Relaxed structures: Ru5Ir

The amount of Ag in Ru5Ir was varied, by putting it in place of one Ru atom (site 2 of 3) in cells of 54, 24 and 6 atoms. In each cell the atoms and the lattice relaxed.

Ru5Ir (P-6m2), relaxed in PBEsol (VASP):
{"group": "P-6m2", "cell": {"a": 2.697, "c": 12.802}, "sites": [["Ir", "1b", 0, 0, 0.5], ["Ru", "1c", "1/3", "2/3", 0], ["Ru", "2g", 0, 0, 0.1659], ["Ru", "2h", "1/3", "2/3", 0.3297]]}

Ru5Ir (P-6m2), relaxed in WC (Quantum ESPRESSO):
{"group": "P-6m2", "cell": {"a": 2.706, "c": 12.842}, "sites": [["Ir", "1b", 0, 0, 0.5], ["Ru", "1c", "1/3", "2/3", 0], ["Ru", "2g", 0, 0, 0.166], ["Ru", "2h", "1/3", "2/3", 0.3299]]}

Ru5Ir (P-6m2), relaxed in r2SCAN (VASP):
{"group": "P-6m2", "cell": {"a": 2.714, "c": 12.869}, "sites": [["Ir", "1b", 0, 0, 0.5], ["Ru", "1c", "1/3", "2/3", 0], ["Ru", "2g", 0, 0, 0.166], ["Ru", "2h", "1/3", "2/3", 0.3296]]}

Ag substituting for Ru (site 2 of 3) in Ru5Ir (P-6m2), 2.22% Ag, relaxed in PBEsol (VASP):
{"group": "P-6m2", "cell": {"a": 8.099, "c": 12.825}, "sites": [["Ag", "1a", 0, 0, 0], ["Ir", "3k", 0.2218, 0.1109, 0.5], ["Ir", "3k", 0.2224, 0.4448, 0.5], ["Ir", "3k", 0.5557, 0.1113, 0.5], ["Ru", "1c", "1/3", "2/3", 0], ["Ru", "1e", "2/3", "1/3", 0], ["Ru", "2g", 0, 0, 0.3304], ["Ru", "2h", "1/3", "2/3", 0.33], ["Ru", "2i", "2/3", "1/3", 0.3301], ["Ru", "6l", 0.3394, 0.0004, 0], ["Ru", "6n", 0.222, 0.4441, 0.1664], ["Ru", "6n", 0.2242, 0.1121, 0.1697], ["Ru", "6n", 0.5555, 0.111, 0.167], ["Ru", "12o", 0.334, 0, 0.3306]]}

Ag substituting for Ru (site 2 of 3) in Ru5Ir (P-6m2), 5% Ag, relaxed in PBEsol (VASP):
{"group": "P-6m2", "cell": {"a": 5.404, "c": 12.866}, "sites": [["Ag", "1a", 0, 0, 0], ["Ir", "1d", "1/3", "2/3", 0.5], ["Ir", "3k", 0.333, 0.1665, 0.5], ["Ru", "2g", 0, 0, 0.3315], ["Ru", "2h", "1/3", "2/3", 0.1645], ["Ru", "3j", 0.501, 0.0019, 0], ["Ru", "6n", 0.0018, 0.5009, 0.3305], ["Ru", "6n", 0.3353, 0.1677, 0.1704]]}

Ag substituting for Ru (site 2 of 3) in Ru5Ir (P-6m2), 20% Ag, relaxed in PBEsol (VASP):
6
Lattice="2.707 0 0 -1.3535 2.3443 0 0 0 13.2303" pbc="T T T"
Ag 0 1.563 0
Ru 0 0 2.397
Ru 0 1.563 4.43
Ir 0 0 6.615
Ru 0 1.563 8.8
Ru 0 0 10.833

Ag substituting for Ru (site 2 of 3) in Ru5Ir (P-6m2), 20% Ag, relaxed in WC (Quantum ESPRESSO):
6
Lattice="2.7155 0 0 -1.3578 2.3517 0 0 0 13.2758" pbc="T T T"
Ag 0 1.568 0
Ru 0 0 2.408
Ru 0 1.568 4.449
Ir 0 0 6.638
Ru 0 1.568 8.827
Ru 0 0 10.868

Ag substituting for Ru (site 2 of 3) in Ru5Ir (P-6m2), 20% Ag, relaxed in r2SCAN (VASP):
6
Lattice="2.7235 0 0 -1.3617 2.3586 0 0 0 13.3491" pbc="T T T"
Ag 0 1.572 0
Ru 0 0 2.437
Ru 0 1.572 4.476
Ir 0 0 6.675
Ru 0 1.572 8.873
Ru 0 0 10.912

Ag substituting for Ru (site 2 of 3) in Ru5Ir (P-6m2), 20% Ag, relaxed in PBE (CP2K):
6
Lattice="2.7403 0 0 -1.3702 2.3732 0 0 0 13.44" pbc="T T T"
Ag 0 1.582 0
Ru 0 0 2.461
Ru 0 1.582 4.518
Ir 0 0 6.72
Ru 0 1.582 8.922
Ru 0 0 10.978
